Computed properties of Sc5PBi2As2 (Imm2)

Sc5PBi2As2 was derived from Sc5SbBi4 (Immm) by replacing Sb by P, then replacing 50% of the Bi by As in an ordered pattern.

How was it computed?
The geometry is from r2SCAN (VASP, 450 eV cutoff) under symmetry constraints. Single-point runs followed with GAM (VASP). Values from PBEsol (VASP) and the machine-learned potential PET-OMat-S follow a separate relaxation.

Computing times, on virtual CPUs of a shared Intel Xeon server
Method | k-points | One run
r2SCAN (VASP) | 8×8×8 | 3.2 min on 16 CPUs
PBEsol (VASP) | 8×8×8 | 2.6 min on 8 CPUs
GAM (VASP) | 8×8×8 | 5.7 min on 4 CPUs
PET-OMat-S | n/a | under 1 s on 1 CPU
One run is the wall time to compute the 10-atom cell from scratch, at fixed geometry with those k-points, plus any analysis of its bands, orbitals and charges, which differs between methods.

The formation energy's elemental references include orthorhombic P. GAM is a nonseparable gradient functional of the Minnesota family, made for molecules, including those with transition metals. The density of states is a broadened average over interpolated bands, and can be 20% or more from the value at the Fermi level itself.

Where are the atoms?
The crystal is orthorhombic (Imm2). Its primitive cell in extended XYZ format, in Å:
10
Lattice="-3.9622 0 0 0 5.7215 0 1.9811 -2.8608 -10.0654" pbc="T T T"
Sc -1.981 2.861 -9.81
Sc -1.981 2.861 -5.972
Sc 0 0 -4.038
Sc -1.981 2.861 -1.994
Sc 0 0 -8.38
P 0 2.861 -0.067
As 0 2.861 -7.979
As 0 2.861 -4
Bi -1.981 0 -1.914
Bi -1.981 0 -6.172

What is known of its stability?
At 0 K, PET-OMat-S finds no imaginary vibration in a supercell of 80 atoms. Its r2SCAN energy of mixing from Sc5PBi4 and Sc5PAs4 in the Immm structure is +53 meV/atom.

What does the calculation predict?
Property | r2SCAN | PBEsol | PET-OMat-S | GAM
Formation energy (eV/atom) | −1.245 | −1.089 | −1.031 | n/a
Volume per atom (Å³) | 22.82 | 21.98 | 22.93 | n/a
Bulk modulus (GPa) | n/a | n/a | 73 | n/a
Density of states within 0.4 eV of E_F (states/eV per atom) | 0.17 | 0.22 | n/a | 0.25

It has no band gap in r2SCAN, and the states at the Fermi level are mainly Sc d.